Relaxed structures: ZnAs2

In ZnAs2, every Zn atom was replaced by Cd or Hg. Each began in the structure of ZnAs2, and the atoms and the lattice relaxed within its symmetry.

ZnAs2 (Pna21), relaxed in HSE06 (VASP):
{"group": "Pna2_1", "cell": {"a": 9.742, "b": 5.408, "c": 5.367}, "sites": [["As", "4a", 0.0026, 0.2473, 0.8394], ["As", "4a", 0.1388, 0.5757, 0.6693], ["Zn", "4a", 0.1474, 0.9002, 0.9993]]}

CdAs2 (Pna21), relaxed in HSE06 (VASP):
{"group": "Pna2_1", "cell": {"a": 10.382, "b": 5.704, "c": 5.579}, "sites": [["As", "4a", 0.0052, 0.2602, 0.8463], ["As", "4a", 0.1279, 0.5667, 0.6606], ["Cd", "4a", 0.1509, 0.8947, 0.0011]]}

CdAs2 (Pna21), relaxed in PBEsol (VASP):
{"group": "Pna2_1", "cell": {"a": 10.311, "b": 5.668, "c": 5.549}, "sites": [["As", "4a", 0.006, 0.2557, 0.8453], ["As", "4a", 0.1302, 0.5684, 0.6613], ["Cd", "4a", 0.1511, 0.8925, 0.0014]]}

HgAs2 (Pna21), relaxed in PBEsol (VASP):
{"group": "Pna2_1", "cell": {"a": 10.292, "b": 5.738, "c": 5.515}, "sites": [["As", "4a", 0.0112, 0.2538, 0.8433], ["As", "4a", 0.1296, 0.5716, 0.6561], ["Hg", "4a", 0.1552, 0.878, 0.0087]]}

HgAs2 (Pna21), held on the lattice of ZnAs2, relaxed in HSE06 (VASP):
{"group": "Pna2_1", "cell": {"a": 9.746, "b": 5.408, "c": 5.367}, "sites": [["As", "4a", 0.0074, 0.2436, 0.8445], ["As", "4a", 0.1259, 0.5716, 0.6607], ["Hg", "4a", 0.162, 0.8788, 0.0028]]}

HgAs2 (Pna21), held on the lattice of ZnAs2, relaxed in PBEsol (VASP):
{"group": "Pna2_1", "cell": {"a": 9.664, "b": 5.375, "c": 5.336}, "sites": [["As", "4a", 0.0118, 0.2345, 0.8422], ["As", "4a", 0.1243, 0.5752, 0.6579], ["Hg", "4a", 0.1663, 0.8682, 0.0079]]}

HgAs2 (Pna21), held on the lattice of ZnAs2, relaxed in r2SCAN (VASP):
{"group": "Pna2_1", "cell": {"a": 9.682, "b": 5.393, "c": 5.359}, "sites": [["As", "4a", 0.0095, 0.2382, 0.8446], ["As", "4a", 0.1244, 0.5714, 0.6588], ["Hg", "4a", 0.1655, 0.8694, 0.0046]]}
